Hf2TaNbTi4O16 (Imm2)

This crystal was modelled from HfNbTi2O8 (Cmm2; itself made from TiO2 by substitution) by replacing 50% of the Nb by Ta in an ordered pattern.

How was it computed?
We optimised the atoms and lattice with plane-wave PBEsol, keeping the symmetry. We then ran r2SCAN on the result. For comparison we relaxed it with the machine-learned potential MACE-MPA-0.

Computing times, on virtual CPUs of a shared Intel Xeon (Granite Rapids) server
Method | k-points | One run
PBEsol | 6×6×6 | 3.3 min on 16 CPUs
r2SCAN | 6×6×6 | 6.7 min on 6 CPUs
HSE06 | 3×3×3 | 7.8 min on 8 CPUs
MACE-MPA-0 | n/a | 1 s on 1 CPU
One run is the wall time to compute the 24-atom cell from scratch, at fixed geometry with those k-points, plus any analysis of its bands, orbitals and charges, which differs between methods.

PBEsol often misses the gap of magnetic compounds like this one. The spins were started parallel, and another order may lie lower.

Where are the atoms?
The crystal is orthorhombic, Imm2 (No. 44), with a = 6.621 Å, b = 6.699 Å, c = 12.183 Å. Its sites are O 4c (0.301, 0, 0.1296), 4c (0.302, 0, 0.6308), 4d (0, 0.190, 0.0017), 4d (0, 0.190, 0.4976), 4c (0.300, 0, 0.3693), 4c (0.300, 0, 0.8680), 4d (0, 0.202, 0.7488), 4d (0, 0.196, 0.2491); Ti 2b (1/2, 0, 0.2548), 2b (0, 1/2, 0.2526), 2a (0, 0, 0.3767), 2a (0, 0, 0.8692); Ta 2a (0, 0, 0.1283); Nb 2a (0, 0, 0.6314); Hf 2b (1/2, 0, 0.4990), 2b (0, 1/2, 0.4983).

What does the calculation predict?
Property | PBEsol | MACE-MPA-0 | r2SCAN
Formation energy (eV/atom) | −3.098 | −3.210 | n/a
Spin moment per atom (μB) | 0.08 | n/a | 0.08
Volume per atom (Å³) | 11.26 | 11.66 | n/a
Bulk modulus (GPa) | n/a | 181 | n/a

It has no band gap in PBEsol, and the states at the Fermi level are mainly Ti d.

What is known of its stability?
At 0 K, MACE-MPA-0 finds no imaginary vibration at the zone centre.